Relaxed structures: NaReO4

The amount of N in NaReO4 was varied, by putting it in place of one O atom in cells of 24 and 12 atoms. In each cell the atoms and the lattice relaxed.

N substituting for O in NaReO4 (I41/a), 6.25% N, spin-polarized, relaxed in r2SCAN:
24
Lattice="-2.662 2.669 -5.8337 2.6549 -2.6736 -5.8333 -5.3303 -5.3562 -0.005" pbc="T T T"
O -4.165 -3.454 -9.745
O -1.279 -1.961 -9.672
Re -5.357 -2.698 -8.737
O -6.073 -3.932 -7.75
O -4.584 -1.472 -7.79
O 0.757 -1.433 -7.798
O -0.669 -3.911 -7.745
O -3.382 -3.913 -6.823
O -1.93 -1.447 -6.804
Re -2.641 -7.955 -5.808
Re -2.671 -2.679 -5.836
Na -5.329 -0.035 -5.823
Na -0.007 -0.004 -5.843
O -6.749 -3.425 -4.856
O -3.919 -1.964 -4.869
O 1.348 -1.932 -4.911
O -1.455 -3.418 -4.848
O -1.468 -0.716 -3.958
O -3.935 -4.639 -3.867
Na -0.029 -2.713 -2.967
Na -5.304 -2.714 -2.891
Re -2.651 0.003 -2.919
O -4.545 -4.045 -0.956
N -0.666 -1.2 -1.016

N substituting for O in NaReO4 (I41/a), 6.25% N, spin-polarized, relaxed in PBE:
24
Lattice="-2.7305 2.7427 -5.9777 2.7401 -2.752 -5.9871 -5.4813 -5.5056 0.0004" pbc="T T T"
O -4.279 -3.512 -9.975
O -1.295 -2.071 -9.899
Re -5.494 -2.782 -8.956
O -6.183 -4.037 -7.954
O -4.748 -1.529 -8
O 0.749 -1.475 -8.02
O -0.614 -4.008 -7.947
O -3.412 -4.011 -6.981
O -2.018 -1.495 -6.952
Re -2.713 -8.175 -5.969
Re -2.734 -2.754 -5.978
Na -5.481 -0.048 -5.974
Na -0.005 -0.021 -5.988
O 1.398 -2.031 -5.069
O -6.957 -3.48 -4.991
O -1.497 -3.465 -4.974
O -4.011 -2.068 -5.004
O -1.514 -0.684 -4.04
O -4.032 -4.821 -3.948
Na -0.036 -2.792 -3.032
Re -2.72 0.007 -2.987
Na -5.452 -2.814 -2.948
O -4.717 -4.155 -0.959
N -0.636 -1.206 -1.042

N substituting for O in NaReO4 (I41/a), 12.5% N, spin-polarized, relaxed in r2SCAN:
12
Lattice="-5.3273 -0.0168 0.0152 -0.0167 -5.3348 -0.0231 -2.6876 -2.6526 5.8698" pbc="T T T"
Re -5.327 -5.262 0.025
Na -2.679 -2.694 -0.003
O -1.324 -4.557 0.914
O -4.117 -0.763 1
O -4.188 -3.432 1.885
O -1.294 -1.928 2.03
Na -2.671 -5.376 2.908
Re -5.352 -2.701 2.944
O -4.572 -6.841 3.893
O -6.039 -3.949 3.928
O -7.247 -6.694 4.909
N -3.364 -3.85 4.866

N substituting for O in NaReO4 (I41/a), 12.5% N, spin-polarized, relaxed in PBE:
12
Lattice="-5.4615 -0.0191 0.0244 -0.019 -5.4734 -0.0313 -2.766 -2.7142 6.032" pbc="T T T"
Re -5.464 -5.398 0.016
O -1.358 -4.718 0.9
O -4.235 -0.749 1.017
O -4.308 -3.487 1.964
O -1.324 -2.027 2.103
Na -2.749 -5.527 3.008
Re -5.488 -2.772 3.035
O -4.731 -7.011 3.968
O -6.152 -4.034 4.042
N -3.415 -3.912 5.001
O -7.477 -6.857 5.068
Na -5.517 -5.494 6.026
